Relaxed structures: Cr5B3

Hydrostatic pressure was applied to Cr5B3. The atoms and the lattice relaxed at each pressure.

Cr5B3 (I4/mcm), relaxed in r2SCAN-L (VASP):
{"group": "I4/mcm", "cell": {"a": 5.415, "c": 9.866}, "sites": [["B", "4a", 0, 0, 0.25], ["B", "8h", 0.1177, 0.3823, 0], ["Cr", "4c", 0, 0, 0], ["Cr", "16l", 0.1716, 0.3284, 0.3535]]}

Cr5B3 (I4/mcm), at 3 GPa, relaxed in r2SCAN (our DFT code):
{"group": "I4/mcm", "cell": {"a": 5.393, "c": 9.83}, "sites": [["B", "4a", 0, 0, 0.25], ["B", "8h", 0.1181, 0.3819, 0], ["Cr", "4c", 0, 0, 0], ["Cr", "16l", 0.1712, 0.3288, 0.354]]}

Cr5B3 (I4/mcm), at 3 GPa, relaxed in PBEsol (our DFT code):
{"group": "I4/mcm", "cell": {"a": 5.369, "c": 9.813}, "sites": [["B", "4a", 0, 0, 0.25], ["B", "8h", 0.1187, 0.3813, 0], ["Cr", "4c", 0, 0, 0], ["Cr", "16l", 0.1707, 0.3293, 0.3536]]}

Cr5B3 (I4/mcm), at 3 GPa, relaxed in r2SCAN-L (VASP):
{"group": "I4/mcm", "cell": {"a": 5.398, "c": 9.833}, "sites": [["B", "4a", 0, 0, 0.25], ["B", "8h", 0.1178, 0.3822, 0], ["Cr", "4c", 0, 0, 0], ["Cr", "16l", 0.1715, 0.3285, 0.3534]]}

Cr5B3 (I4/mcm), at 3 GPa, relaxed in HSE06 (our DFT code):
{"group": "I4/mcm", "cell": {"a": 5.369, "c": 9.726}, "sites": [["B", "4a", 0, 0, 0.25], ["B", "8h", 0.1186, 0.3814, 0], ["Cr", "4c", 0, 0, 0], ["Cr", "16l", 0.1719, 0.3281, 0.3542]]}

Cr5B3 (I4/mcm), at 6 GPa, relaxed in r2SCAN (our DFT code):
{"group": "I4/mcm", "cell": {"a": 5.377, "c": 9.799}, "sites": [["B", "4a", 0, 0, 0.25], ["B", "8h", 0.1182, 0.3818, 0], ["Cr", "4c", 0, 0, 0], ["Cr", "16l", 0.1711, 0.3289, 0.3539]]}

Cr5B3 (I4/mcm), at 6 GPa, relaxed in PBEsol (our DFT code):
{"group": "I4/mcm", "cell": {"a": 5.354, "c": 9.782}, "sites": [["B", "4a", 0, 0, 0.25], ["B", "8h", 0.1187, 0.3813, 0], ["Cr", "4c", 0, 0, 0], ["Cr", "16l", 0.1706, 0.3294, 0.3535]]}

Cr5B3 (I4/mcm), at 6 GPa, relaxed in r2SCAN-L (VASP):
{"group": "I4/mcm", "cell": {"a": 5.382, "c": 9.802}, "sites": [["B", "4a", 0, 0, 0.25], ["B", "8h", 0.1179, 0.3821, 0], ["Cr", "4c", 0, 0, 0], ["Cr", "16l", 0.1713, 0.3287, 0.3532]]}

Cr5B3 (I4/mcm), at 6 GPa, relaxed in HSE06 (our DFT code):
{"group": "I4/mcm", "cell": {"a": 5.354, "c": 9.698}, "sites": [["B", "4a", 0, 0, 0.25], ["B", "8h", 0.1187, 0.3813, 0], ["Cr", "4c", 0, 0, 0], ["Cr", "16l", 0.1718, 0.3282, 0.3541]]}

Cr5B3 (I4/mcm), at 12 GPa, relaxed in r2SCAN (our DFT code):
{"group": "I4/mcm", "cell": {"a": 5.347, "c": 9.741}, "sites": [["B", "4a", 0, 0, 0.25], ["B", "8h", 0.1184, 0.3816, 0], ["Cr", "4c", 0, 0, 0], ["Cr", "16l", 0.1708, 0.3292, 0.3537]]}

Cr5B3 (I4/mcm), at 12 GPa, relaxed in PBEsol (our DFT code):
{"group": "I4/mcm", "cell": {"a": 5.324, "c": 9.725}, "sites": [["B", "4a", 0, 0, 0.25], ["B", "8h", 0.1189, 0.3811, 0], ["Cr", "4c", 0, 0, 0], ["Cr", "16l", 0.1703, 0.3297, 0.3533]]}

Cr5B3 (I4/mcm), at 12 GPa, relaxed in r2SCAN-L (VASP):
{"group": "I4/mcm", "cell": {"a": 5.351, "c": 9.743}, "sites": [["B", "4a", 0, 0, 0.25], ["B", "8h", 0.1181, 0.3819, 0], ["Cr", "4c", 0, 0, 0], ["Cr", "16l", 0.1711, 0.3289, 0.353]]}

Cr5B3 (I4/mcm), at 12 GPa, relaxed in HSE06 (our DFT code):
{"group": "I4/mcm", "cell": {"a": 5.324, "c": 9.644}, "sites": [["B", "4a", 0, 0, 0.25], ["B", "8h", 0.1189, 0.3811, 0], ["Cr", "4c", 0, 0, 0], ["Cr", "16l", 0.1715, 0.3285, 0.3539]]}
